Relaxed structures from a DFT study of W on Si's site in SiC (F-43m)

They can include metastable forms and reference structures, such as a clean host or a free molecule. Learned potentials proposed many of the starting structures, and made any amorphous part.

A periodic cell (C36Si35W, charge +2), relaxed in HSE06:
72
Lattice="0 -4.3567 8.7134 8.7134 0 4.3567 -4.3567 8.7134 0" pbc="T T T"
C 1.126 1.124 1.123
C -1.089 3.271 1.091
Si 2.22 -0.024 2.216
Si -0.024 2.217 2.217
Si -2.18 4.356 2.191
Si 0.001 6.524 2.178
C 1.092 -1.087 3.271
C -1.091 1.093 3.269
C 3.277 1.094 3.273
C 1.095 3.272 3.275
C -1.088 5.444 3.269
C 3.264 5.441 3.268
C 1.087 7.623 3.267
Si 2.141 6.498 4.332
Si 0.004 0.009 4.36
Si 4.356 0.001 4.363
Si 2.181 2.179 4.363
Si 6.497 2.22 4.384
Si -0.002 4.354 4.354
Si 4.351 4.354 4.362
Si -2.167 6.537 4.358
C 3.27 -1.089 5.445
C 1.09 1.091 5.444
C 5.443 1.094 5.447
C -1.086 3.259 5.439
C 3.267 3.27 5.447
C -3.268 5.445 5.442
C 1.088 5.441 5.45
C 5.445 5.442 5.449
C 3.24 7.595 5.479
Si 4.362 -2.172 6.528
Si 0.028 -2.138 6.496
Si 2.185 0.01 6.527
Si 0.006 2.175 6.534
Si 4.348 2.186 6.541
Si -2.143 4.383 6.498
Si 2.179 4.351 6.538
Si 6.498 0.03 6.572
Si 4.385 6.5 6.576
C 1.094 -1.087 7.619
C 5.439 -1.095 7.627
C -1.084 1.082 7.622
C 3.267 1.089 7.623
C -3.237 3.234 7.596
C 1.086 3.266 7.622
C 5.444 3.266 7.628
C -1.086 5.447 7.619
C 3.264 5.44 7.631
W 0.002 -4.351 8.714
Si 6.535 -2.178 8.713
Si 2.219 -2.14 8.684
Si 0.007 0 8.713
Si 4.353 0.003 8.709
Si -2.142 2.139 8.741
Si 2.171 2.172 8.703
Si 6.529 2.183 8.717
Si 0.004 4.354 8.706
Si 4.356 4.351 8.713
C 5.44 -3.265 9.796
C 3.276 -1.084 9.804
C 7.621 -1.082 9.795
C 1.089 1.086 9.801
C 5.448 1.086 9.801
C -1.085 3.265 9.802
C 3.263 3.262 9.8
Si 4.358 -2.177 10.891
Si 2.174 -0.005 10.885
Si 6.536 0.002 10.893
Si 4.327 2.139 10.856
Si 2.141 4.33 10.853
C 7.593 -3.235 11.948
C 5.44 -1.081 11.978

A periodic cell (C36Si35W, charge +1, net moment 1 μB), relaxed in HSE06:
72
Lattice="0 -4.3567 8.7134 8.7134 0 4.3567 -4.3567 8.7134 0" pbc="T T T"
W -4.354 8.708 0.002
C -1.087 3.267 1.087
C 1.15 1.133 1.165
Si 2.222 -0.012 2.218
Si -0.007 2.211 2.208
Si -2.178 4.356 2.183
Si 2.177 4.357 2.179
Si 0.002 6.527 2.177
C 1.096 -1.091 3.272
C -1.09 1.097 3.269
C 3.288 1.092 3.287
C 1.098 3.278 3.28
C -1.088 5.444 3.266
C 3.267 5.449 3.272
C 1.088 7.619 3.269
Si 0.003 0.009 4.353
Si 4.366 0.001 4.369
Si -2.18 2.184 4.357
Si 2.184 2.181 4.364
Si 6.513 2.203 4.366
Si 0.004 4.358 4.354
Si 4.352 4.36 4.36
Si -2.169 6.536 4.357
Si 2.153 6.513 4.352
C 3.271 -1.09 5.447
C 1.092 1.088 5.443
C -1.075 3.263 5.427
C 3.268 3.273 5.449
C -3.265 5.447 5.439
C 5.446 5.449 5.447
C 5.448 1.095 5.452
C 1.084 5.443 5.454
C 3.213 7.589 5.524
Si 4.358 -2.172 6.536
Si 0.012 -2.147 6.501
Si 2.182 0.003 6.53
Si 0.005 2.177 6.529
Si 4.351 2.184 6.539
Si -2.142 4.371 6.493
Si 2.178 4.355 6.539
Si 6.5 0.019 6.575
Si 4.369 6.504 6.574
C 1.092 -1.093 7.622
C 5.429 -1.092 7.636
C -1.08 1.079 7.619
C 3.265 1.088 7.621
C -3.211 3.228 7.551
C 1.084 3.265 7.62
C 5.445 3.268 7.625
C -1.093 5.447 7.617
C 3.263 5.433 7.642
Si 2.202 -2.156 8.705
Si 6.529 -2.177 8.714
Si 0.007 -0.004 8.712
Si 4.348 -0.001 8.713
Si -2.152 2.152 8.721
Si 2.172 2.173 8.705
Si 4.356 4.349 8.719
Si -0.007 4.355 8.702
C 5.425 -3.266 9.785
C 3.271 -1.081 9.809
C 7.62 -1.076 9.787
C 1.089 1.085 9.801
C 5.446 1.082 9.79
C -1.088 3.262 9.8
C 3.261 3.257 9.8
Si 4.357 -2.176 10.893
Si 6.534 0.003 10.887
Si 4.343 2.145 10.859
Si 2.138 4.342 10.853
C 7.568 -3.227 11.905
C 5.44 -1.079 11.978

A periodic cell (C36Si35W, net moment 2 μB), relaxed in HSE06:
72
Lattice="0 -4.3567 8.7134 8.7134 0 4.3567 -4.3567 8.7134 0" pbc="T T T"
C -1.088 3.271 1.09
C 1.172 1.174 1.169
Si 2.208 0.006 2.206
Si 0.008 2.208 2.199
Si -2.178 4.358 2.182
Si 2.18 4.36 2.181
Si 0.001 6.532 2.178
C 1.093 -1.088 3.268
C -1.086 1.096 3.26
C 3.29 1.096 3.288
C 1.096 3.286 3.284
C -1.089 5.446 3.268
C 3.263 5.449 3.271
C 1.086 7.623 3.27
Si 0.002 0.011 4.345
Si 4.367 0.004 4.366
Si -2.175 2.179 4.351
Si 2.185 2.186 4.361
Si 6.513 2.207 4.354
Si 0.001 4.357 4.357
Si 4.35 4.369 4.359
Si -2.175 6.537 4.357
Si 2.149 6.512 4.362
C 3.271 -1.089 5.446
C 1.095 1.09 5.44
C -1.076 3.258 5.427
C -3.268 5.446 5.442
C 5.448 1.095 5.451
C 3.269 3.274 5.451
C 1.072 5.431 5.456
C 5.446 5.446 5.451
C 3.188 7.546 5.528
Si -0.003 -2.152 6.509
Si 4.352 -2.18 6.537
Si 2.182 0.003 6.531
Si 0.005 2.173 6.53
Si 4.356 2.184 6.538
Si -2.158 4.353 6.505
Si 2.174 4.352 6.542
Si 6.512 0.002 6.558
Si 4.356 6.51 6.567
C -3.185 3.182 7.542
C 1.097 -1.091 7.618
C 5.426 -1.094 7.632
C -1.068 1.066 7.619
C 3.266 1.092 7.622
C 1.083 3.263 7.624
C 5.446 3.268 7.627
C -1.098 5.442 7.619
C 3.262 5.425 7.646
Si 2.203 -2.152 8.716
Si 6.527 -2.179 8.712
Si 0.01 -0.011 8.711
Si 4.355 0.001 8.71
Si -2.149 2.147 8.712
Si 2.174 2.176 8.713
W -4.344 4.342 8.715
Si 4.355 4.348 8.724
Si -0.012 4.355 8.706
C 5.422 -3.266 9.786
C 3.281 -1.068 9.805
C 7.622 -1.072 9.777
C 1.089 1.086 9.803
C 5.451 1.077 9.781
C -1.091 3.264 9.803
C 3.263 3.261 9.806
Si 4.357 -2.169 10.893
Si 6.537 0.001 10.884
Si 4.356 2.15 10.865
Si 2.151 4.359 10.87
C 7.547 -3.189 11.904
C 5.43 -1.065 11.979

A periodic cell (C36Si35W, charge -2, net moment 2 μB), relaxed in HSE06:
72
Lattice="0 -4.3567 8.7134 8.7134 0 4.3567 -4.3567 8.7134 0" pbc="T T T"
C -1.089 3.268 1.09
C 1.199 1.169 1.164
Si 2.21 0.006 2.192
Si 0.014 2.194 2.186
Si -2.179 4.359 2.182
Si 2.182 4.36 2.18
Si -0.002 6.531 2.182
C 1.094 -1.086 3.264
C -1.084 1.094 3.257
C 3.286 1.095 3.292
C 1.092 3.285 3.279
C -1.091 5.443 3.271
C 3.258 5.452 3.271
C 1.072 7.624 3.269
Si 0 0.01 4.345
Si 4.36 0.005 4.371
Si -2.173 2.177 4.352
Si 2.181 2.184 4.358
Si 6.512 2.197 4.355
Si -0.001 4.354 4.357
Si 4.349 4.376 4.356
Si -2.181 6.535 4.357
Si 2.145 6.524 4.359
C 3.266 -1.093 5.45
C 1.092 1.089 5.44
C -1.081 3.26 5.428
C 3.266 3.275 5.447
C -3.271 5.441 5.445
C 1.071 5.429 5.45
C 5.439 1.095 5.452
C 5.446 5.446 5.45
C 3.162 7.549 5.517
Si -0.008 -2.171 6.526
Si 4.36 -2.18 6.539
Si 2.176 0.002 6.534
Si 6.516 0.004 6.544
Si 0.002 2.172 6.533
Si 4.352 2.181 6.536
Si -2.159 4.357 6.524
Si 2.174 4.357 6.539
Si 4.353 6.525 6.551
C -3.156 3.177 7.55
C 1.096 -1.099 7.621
C 5.429 -1.086 7.636
C -1.064 1.064 7.623
C 3.264 1.089 7.622
C 1.088 3.261 7.622
C 5.445 3.265 7.626
C -1.083 5.445 7.616
C 3.266 5.431 7.639
Si 2.207 -2.168 8.715
Si 6.53 -2.177 8.709
Si 0.013 -0.01 8.712
Si 4.358 0.009 8.714
Si -2.146 2.156 8.713
Si 2.175 2.173 8.713
W -4.344 4.348 8.711
Si -0.006 4.36 8.7
Si 4.353 4.351 8.721
C 5.429 -3.265 9.78
C 3.282 -1.064 9.804
C 7.625 -1.076 9.783
C 1.089 1.085 9.806
C 5.453 1.082 9.786
C -1.075 3.263 9.802
C 3.263 3.26 9.808
Si 4.357 -2.174 10.892
Si 6.538 0.004 10.891
Si 4.362 2.159 10.882
Si 2.149 4.359 10.882
C 7.517 -3.196 11.911
C 5.431 -1.06 11.98

A periodic cell (C36Si35W, charge -1, net moment 3 μB), relaxed in HSE06:
72
Lattice="0 -4.3567 8.7134 8.7134 0 4.3567 -4.3567 8.7134 0" pbc="T T T"
C -1.086 3.269 1.087
C 1.184 1.167 1.163
Si 2.206 0.008 2.196
Si 0.013 2.199 2.19
Si -2.176 4.359 2.178
Si 2.181 4.36 2.181
Si 0.003 6.532 2.179
C 1.094 -1.089 3.265
C -1.084 1.096 3.259
C 3.287 1.094 3.29
C 1.091 3.288 3.283
C -1.09 5.447 3.268
C 3.263 5.449 3.271
C 1.078 7.626 3.273
Si 0.004 0.011 4.344
Si 4.361 0.006 4.372
Si -2.17 2.18 4.352
Si 2.181 2.185 4.358
Si 6.512 2.201 4.356
Si 0 4.359 4.359
Si 4.351 4.369 4.357
Si -2.179 6.534 4.359
Si 2.147 6.514 4.359
W 4.361 8.7 4.356
C 1.093 1.091 5.441
C -1.076 3.262 5.429
C 3.266 3.275 5.448
C -3.272 5.441 5.443
C 5.446 5.444 5.449
C 3.267 -1.092 5.451
C 5.445 1.093 5.453
C 1.071 5.432 5.456
C 3.171 7.542 5.522
Si -0.006 -2.164 6.517
Si 4.354 -2.181 6.542
Si 2.177 0.002 6.533
Si 0.005 2.175 6.533
Si 4.354 2.182 6.535
Si -2.161 4.354 6.518
Si 2.174 4.355 6.54
Si 6.518 0.002 6.551
Si 4.354 6.516 6.556
C -3.17 3.181 7.548
C 1.095 -1.097 7.621
C 5.427 -1.088 7.635
C -1.066 1.067 7.62
C 3.266 1.09 7.621
C 1.086 3.264 7.627
C 5.448 3.266 7.624
C -1.09 5.441 7.62
C 3.264 5.429 7.642
Si 2.203 -2.164 8.717
Si 6.529 -2.177 8.711
Si 0.012 -0.007 8.711
Si 4.357 0.007 8.714
Si -2.148 2.153 8.712
Si 2.176 2.174 8.714
Si 4.355 4.348 8.719
Si -0.009 4.359 8.707
C 5.427 -3.264 9.785
C 3.28 -1.065 9.803
C 7.626 -1.073 9.779
C 1.092 1.085 9.804
C 5.454 1.082 9.782
C -1.083 3.263 9.805
C 3.265 3.261 9.807
Si 4.354 -2.172 10.891
Si 6.538 0.004 10.886
Si 4.361 2.155 10.875
Si 2.15 4.358 10.876
C 7.528 -3.191 11.906
C 5.433 -1.063 11.977

A periodic cell (C36Si35W, charge +2), relaxed in DD-RSH-CAM:
72
Lattice="0 -4.3567 8.7134 8.7134 0 4.3567 -4.3567 8.7134 0" pbc="T T T"
C 1.127 1.125 1.123
C -1.089 3.272 1.091
Si 2.22 -0.025 2.216
Si -0.024 2.217 2.217
Si -2.18 4.356 2.191
Si 0.001 6.524 2.178
C 1.092 -1.087 3.271
C -1.091 1.093 3.27
C 3.277 1.094 3.273
C 1.095 3.272 3.276
C -1.088 5.444 3.269
C 3.264 5.44 3.267
C 1.087 7.623 3.267
Si 2.142 6.498 4.331
Si 0.004 0.009 4.36
Si 4.356 0.001 4.363
Si 2.181 2.179 4.363
Si 6.497 2.22 4.384
Si -0.002 4.354 4.354
Si 4.351 4.354 4.362
Si -2.167 6.537 4.358
C 3.271 -1.089 5.445
C 1.09 1.091 5.444
C 5.443 1.094 5.447
C -1.086 3.259 5.438
C 3.267 3.27 5.447
C -3.267 5.445 5.441
C 1.088 5.441 5.45
C 5.445 5.442 5.45
C 3.239 7.594 5.479
Si 4.362 -2.172 6.528
Si 0.028 -2.138 6.495
Si 2.185 0.01 6.527
Si 0.006 2.176 6.534
Si 4.348 2.186 6.541
Si -2.143 4.383 6.498
Si 2.179 4.351 6.537
Si 6.497 0.031 6.572
Si 4.385 6.5 6.576
C 1.095 -1.086 7.619
C 5.438 -1.095 7.628
C -1.084 1.082 7.622
C 3.267 1.089 7.623
C -3.236 3.234 7.595
C 1.086 3.266 7.621
C 5.444 3.266 7.628
C -1.085 5.447 7.618
C 3.264 5.44 7.631
W 0.002 -4.351 8.714
Si 6.536 -2.178 8.713
Si 2.219 -2.14 8.684
Si 0.007 0 8.713
Si 4.352 0.003 8.708
Si -2.142 2.139 8.742
Si 2.171 2.172 8.703
Si 6.528 2.183 8.717
Si 0.004 4.353 8.706
Si 4.356 4.351 8.713
C 5.44 -3.264 9.796
C 3.276 -1.083 9.804
C 7.62 -1.081 9.795
C 1.089 1.086 9.801
C 5.448 1.085 9.801
C -1.085 3.265 9.802
C 3.263 3.262 9.8
Si 4.358 -2.177 10.89
Si 2.173 -0.005 10.885
Si 6.536 0.002 10.893
Si 4.326 2.139 10.856
Si 2.141 4.329 10.853
C 7.592 -3.234 11.948
C 5.439 -1.081 11.978

A periodic cell (C36Si35W, charge +1, net moment 1 μB), relaxed in DD-RSH-CAM:
72
Lattice="0 -4.3567 8.7134 8.7134 0 4.3567 -4.3567 8.7134 0" pbc="T T T"
W -4.355 8.71 0.002
C -1.087 3.267 1.087
C 1.153 1.133 1.164
Si 2.223 -0.013 2.219
Si -0.006 2.21 2.207
Si -2.178 4.356 2.183
Si 2.177 4.357 2.179
Si 0.002 6.527 2.177
C 1.095 -1.091 3.272
C -1.09 1.097 3.269
C 3.289 1.092 3.288
C 1.098 3.277 3.279
C -1.088 5.444 3.266
C 3.267 5.449 3.271
C 1.088 7.619 3.269
Si 0.003 0.008 4.353
Si 4.366 0.001 4.369
Si -2.18 2.185 4.357
Si 2.184 2.181 4.364
Si 6.512 2.204 4.367
Si 0.005 4.357 4.353
Si 4.352 4.361 4.361
Si -2.169 6.536 4.357
Si 2.153 6.513 4.351
C 3.271 -1.09 5.446
C 1.092 1.088 5.443
C -1.074 3.262 5.426
C 3.268 3.273 5.449
C -3.265 5.447 5.439
C 5.445 5.449 5.447
C 5.447 1.095 5.453
C 1.084 5.443 5.453
C 3.21 7.59 5.523
Si 4.358 -2.172 6.535
Si 0.011 -2.148 6.502
Si 2.182 0.003 6.53
Si 0.005 2.177 6.529
Si 4.35 2.185 6.539
Si -2.142 4.371 6.492
Si 2.178 4.355 6.539
Si 6.499 0.019 6.576
Si 4.369 6.505 6.573
C 1.092 -1.094 7.622
C 5.428 -1.092 7.637
C -1.079 1.079 7.619
C 3.265 1.088 7.621
C -3.209 3.229 7.552
C 1.085 3.265 7.62
C 5.444 3.268 7.625
C -1.093 5.447 7.616
C 3.263 5.433 7.641
Si 2.203 -2.155 8.704
Si 6.529 -2.177 8.714
Si 0.007 -0.004 8.712
Si 4.348 -0.001 8.713
Si -2.151 2.151 8.721
Si 2.172 2.173 8.705
Si 4.356 4.349 8.719
Si -0.007 4.354 8.701
C 5.424 -3.266 9.785
C 3.272 -1.081 9.809
C 7.619 -1.076 9.787
C 1.09 1.085 9.801
C 5.446 1.083 9.791
C -1.087 3.261 9.8
C 3.261 3.257 9.8
Si 4.357 -2.177 10.893
Si 6.534 0.004 10.887
Si 4.344 2.146 10.86
Si 2.138 4.341 10.852
C 7.565 -3.227 11.905
C 5.439 -1.078 11.978

A periodic cell (C36Si35W, net moment 2 μB), relaxed in DD-RSH-CAM:
72
Lattice="0 -4.3567 8.7134 8.7134 0 4.3567 -4.3567 8.7134 0" pbc="T T T"
W -4.346 8.702 0.002
C -1.087 3.27 1.09
C 1.173 1.174 1.17
Si 2.208 0.006 2.206
Si 0.008 2.208 2.2
Si -2.178 4.357 2.182
Si 2.18 4.36 2.181
Si 0.001 6.532 2.178
C 1.093 -1.088 3.268
C -1.086 1.095 3.259
C 3.29 1.095 3.288
C 1.096 3.286 3.284
C -1.089 5.446 3.268
C 3.263 5.449 3.271
C 1.086 7.622 3.27
Si 0.002 0.011 4.345
Si 4.367 0.004 4.366
Si -2.175 2.179 4.351
Si 2.185 2.186 4.362
Si 6.513 2.207 4.354
Si 0.001 4.357 4.358
Si 4.35 4.369 4.359
Si -2.175 6.537 4.357
Si 2.15 6.512 4.362
C 3.271 -1.089 5.446
C 1.095 1.09 5.44
C -1.076 3.258 5.426
C -3.268 5.445 5.442
C 5.449 1.094 5.451
C 3.269 3.274 5.451
C 1.072 5.431 5.456
C 5.446 5.445 5.451
C 3.188 7.546 5.528
Si -0.002 -2.152 6.508
Si 4.352 -2.18 6.537
Si 2.182 0.003 6.531
Si 0.005 2.173 6.53
Si 4.356 2.184 6.538
Si -2.158 4.352 6.506
Si 2.174 4.352 6.542
Si 6.513 0.001 6.558
Si 4.356 6.51 6.567
C -3.186 3.182 7.543
C 1.097 -1.092 7.618
C 5.425 -1.094 7.633
C -1.068 1.067 7.619
C 3.266 1.092 7.622
C 1.083 3.263 7.624
C 5.446 3.268 7.627
C -1.098 5.442 7.619
C 3.262 5.425 7.646
Si 2.204 -2.152 8.716
Si 6.527 -2.179 8.712
Si 0.01 -0.011 8.711
Si 4.355 0.002 8.711
Si -2.15 2.147 8.712
Si 2.174 2.176 8.713
Si 4.355 4.347 8.724
Si -0.012 4.354 8.705
C 5.422 -3.266 9.786
C 3.282 -1.068 9.805
C 7.622 -1.072 9.777
C 1.089 1.085 9.803
C 5.451 1.077 9.781
C -1.091 3.263 9.803
C 3.264 3.26 9.806
Si 4.357 -2.169 10.893
Si 6.537 0.001 10.884
Si 4.356 2.15 10.866
Si 2.15 4.359 10.869
C 7.546 -3.188 11.903
C 5.43 -1.065 11.979

A periodic cell (C36Si35W, charge -2, net moment 2 μB), relaxed in DD-RSH-CAM:
72
Lattice="0 -4.3567 8.7134 8.7134 0 4.3567 -4.3567 8.7134 0" pbc="T T T"
C -1.088 3.268 1.089
C 1.199 1.17 1.165
Si 2.211 0.006 2.193
Si 0.014 2.195 2.188
Si -2.178 4.359 2.181
Si 2.182 4.361 2.181
Si -0.002 6.532 2.182
C 1.094 -1.086 3.264
C -1.084 1.094 3.257
C 3.286 1.095 3.292
C 1.093 3.285 3.28
C -1.09 5.443 3.271
C 3.259 5.452 3.271
C 1.073 7.624 3.269
Si 0 0.01 4.346
Si 4.359 0.005 4.371
Si -2.173 2.177 4.351
Si 2.181 2.184 4.359
Si 6.511 2.198 4.355
Si -0.001 4.354 4.357
Si 4.349 4.375 4.356
Si -2.181 6.534 4.357
Si 2.145 6.523 4.36
C 1.092 1.089 5.441
C -1.08 3.259 5.427
C 3.266 3.275 5.448
C -3.271 5.441 5.445
C 1.071 5.429 5.45
C 5.446 5.446 5.45
C 3.266 -1.094 5.45
C 5.44 1.094 5.452
C 3.163 7.549 5.516
Si -0.007 -2.17 6.524
Si 4.359 -2.18 6.539
Si 2.176 0.001 6.534
Si 6.516 0.003 6.545
Si 0.002 2.172 6.533
Si 4.352 2.18 6.536
Si -2.159 4.356 6.523
Si 2.174 4.357 6.538
Si 4.353 6.523 6.551
C 1.096 -1.099 7.622
C 5.429 -1.087 7.636
C -1.064 1.065 7.623
C 3.265 1.089 7.622
C -3.158 3.179 7.551
C 1.088 3.261 7.622
C 5.445 3.265 7.625
C -1.084 5.444 7.617
C 3.266 5.43 7.639
Si 2.207 -2.167 8.715
Si 6.529 -2.177 8.709
Si 0.013 -0.009 8.712
Si 4.358 0.009 8.714
Si -2.146 2.155 8.712
Si 2.175 2.173 8.713
W -4.345 4.353 8.711
Si -0.005 4.36 8.699
Si 4.353 4.351 8.72
C 5.429 -3.265 9.78
C 3.282 -1.064 9.805
C 7.624 -1.076 9.783
C 1.09 1.085 9.806
C 5.453 1.082 9.786
C -1.075 3.263 9.802
C 3.264 3.26 9.808
Si 4.357 -2.174 10.892
Si 6.538 0.005 10.891
Si 4.362 2.159 10.881
Si 2.148 4.359 10.88
C 7.517 -3.195 11.909
C 5.432 -1.06 11.98

A periodic cell (C36Si35W, charge -1, net moment 3 μB), relaxed in DD-RSH-CAM:
72
Lattice="0 -4.3567 8.7134 8.7134 0 4.3567 -4.3567 8.7134 0" pbc="T T T"
W -4.353 8.705 -0.001
C -1.085 3.268 1.087
C 1.184 1.168 1.164
Si 2.207 0.008 2.197
Si 0.013 2.2 2.191
Si -2.175 4.359 2.178
Si 2.181 4.361 2.182
Si 0.002 6.532 2.179
C 1.093 -1.09 3.264
C -1.084 1.095 3.259
C 3.287 1.094 3.291
C 1.091 3.288 3.283
C -1.09 5.447 3.268
C 3.264 5.449 3.271
C 1.078 7.626 3.273
Si 0.004 0.011 4.344
Si 4.36 0.006 4.372
Si -2.17 2.18 4.352
Si 2.182 2.185 4.359
Si 6.512 2.201 4.356
Si 0 4.359 4.359
Si 4.351 4.369 4.357
Si -2.179 6.534 4.359
Si 2.148 6.514 4.359
C 1.092 1.09 5.441
C -1.076 3.262 5.428
C 3.266 3.274 5.448
C -3.272 5.44 5.443
C 5.446 5.444 5.448
C 3.267 -1.093 5.451
C 5.446 1.092 5.453
C 1.071 5.432 5.455
C 3.172 7.543 5.521
Si -0.006 -2.163 6.516
Si 4.353 -2.182 6.541
Si 2.177 0.002 6.533
Si 0.005 2.175 6.533
Si 4.354 2.182 6.535
Si -2.161 4.354 6.517
Si 2.174 4.355 6.539
Si 6.518 0.001 6.552
Si 4.354 6.515 6.556
C -3.171 3.182 7.549
C 1.094 -1.097 7.621
C 5.426 -1.089 7.635
C -1.066 1.067 7.62
C 3.266 1.09 7.621
C 1.086 3.264 7.627
C 5.449 3.265 7.623
C -1.091 5.44 7.621
C 3.264 5.428 7.642
Si 2.204 -2.163 8.717
Si 6.529 -2.177 8.711
Si 0.013 -0.006 8.711
Si 4.357 0.007 8.714
Si -2.148 2.153 8.712
Si 2.177 2.174 8.713
Si 4.355 4.348 8.718
Si -0.008 4.359 8.707
C 5.427 -3.264 9.786
C 3.28 -1.065 9.803
C 7.625 -1.073 9.779
C 1.092 1.085 9.804
C 5.454 1.082 9.782
C -1.083 3.263 9.805
C 3.266 3.261 9.807
Si 4.354 -2.172 10.891
Si 6.538 0.005 10.886
Si 4.361 2.155 10.875
Si 2.15 4.358 10.875
C 7.528 -3.19 11.905
C 5.433 -1.063 11.976
